Relaxed structures: GeSn2

Hydrostatic pressure was applied to GeSn2. The atoms and the lattice relaxed at each pressure.

GeSn2 (P-3m1), at 1.5 GPa, relaxed in PBE (GPAW):
{"group": "P-3m1", "cell": {"a": 4.442, "c": 10.917}, "sites": [["Ge", "2d", "1/3", "2/3", 0.2076], ["Sn", "2c", 0, 0, 0.1306], ["Sn", "2d", "1/3", "2/3", 0.4508]]}

GeSn2 (P-3m1), at 3 GPa, relaxed in PBE (GPAW):
{"group": "P-3m1", "cell": {"a": 4.399, "c": 10.814}, "sites": [["Ge", "2d", "1/3", "2/3", 0.2072], ["Sn", "2c", 0, 0, 0.1305], ["Sn", "2d", "1/3", "2/3", 0.4505]]}

GeSn2 (P-3m1), at 4.5 GPa, relaxed in PBE (GPAW):
{"group": "P-3m1", "cell": {"a": 4.362, "c": 10.725}, "sites": [["Ge", "2d", "1/3", "2/3", 0.207], ["Sn", "2c", 0, 0, 0.1305], ["Sn", "2d", "1/3", "2/3", 0.4503]]}
